Relaxed structures: AlBN2

Biaxial strain was applied to AlBN2 in the (110) plane. Positive strain is tensile. Indices refer to the conventional cell of the ordered crystal (P-4m2). On the cubic axes of the simpler crystal in which B and Al aren't told apart, (110) is of the type {100}. The atoms and the rest of the lattice relaxed, so that the only stress is the imposed one.

AlBN2 (P-4m2), -3% biaxial strain in the (110) plane, relaxed in PBEsol (VASP):
{"group": "C222", "cell": {"a": 3.831, "b": 4.049, "c": 7.976}, "sites": [["Al", "4k", 0.25, 0.25, 0.8553], ["B", "4k", 0.25, 0.25, 0.3945], ["N", "2b", 0, 0.5, 0], ["N", "2c", 0, 0.5, 0.5], ["N", "4i", 0, 0, 0.291]]}

AlBN2 (P-4m2), -1.5% biaxial strain in the (110) plane, relaxed in PBEsol (VASP):
{"group": "C222", "cell": {"a": 3.891, "b": 4.0, "c": 8.1}, "sites": [["Al", "4k", 0.25, 0.25, 0.8554], ["B", "4k", 0.25, 0.25, 0.3945], ["N", "2b", 0, 0.5, 0], ["N", "2c", 0, 0.5, 0.5], ["N", "4i", 0, 0, 0.2908]]}

AlBN2 (P-4m2), +1.5% biaxial strain in the (110) plane, relaxed in PBEsol (VASP):
{"group": "C222", "cell": {"a": 3.897, "b": 4.009, "c": 8.346}, "sites": [["Al", "4k", 0.25, 0.25, 0.1443], ["B", "4k", 0.25, 0.25, 0.6057], ["N", "2b", 0, 0.5, 0], ["N", "2c", 0, 0.5, 0.5], ["N", "4i", 0, 0, 0.2904]]}

AlBN2 (P-4m2), +3% biaxial strain in the (110) plane, relaxed in PBEsol (VASP):
{"group": "C222", "cell": {"a": 3.843, "b": 4.068, "c": 8.47}, "sites": [["Al", "4k", 0.25, 0.25, 0.1441], ["B", "4k", 0.25, 0.25, 0.6058], ["N", "2b", 0, 0.5, 0], ["N", "2c", 0, 0.5, 0.5], ["N", "4i", 0, 0, 0.2901]]}

AlBN2 (P-4m2), +3% biaxial strain in the (110) plane, relaxed in LDA (Quantum ESPRESSO):
{"group": "C222", "cell": {"a": 3.816, "b": 4.041, "c": 8.418}, "sites": [["Al", "4k", 0.25, 0.25, 0.1442], ["B", "4k", 0.25, 0.25, 0.6058], ["N", "2b", 0, 0.5, 0], ["N", "2c", 0, 0.5, 0.5], ["N", "4i", 0, 0, 0.2902]]}

AlBN2 (P-4m2), +3% biaxial strain in the (110) plane, other dimensions held, relaxed in PBEsol (VASP):
{"group": "C222", "cell": {"a": 3.95, "b": 4.068, "c": 8.47}, "sites": [["Al", "4k", 0.25, 0.25, 0.1441], ["B", "4k", 0.25, 0.25, 0.6059], ["N", "2b", 0, 0.5, 0], ["N", "2c", 0, 0.5, 0.5], ["N", "4i", 0, 0, 0.2898]]}
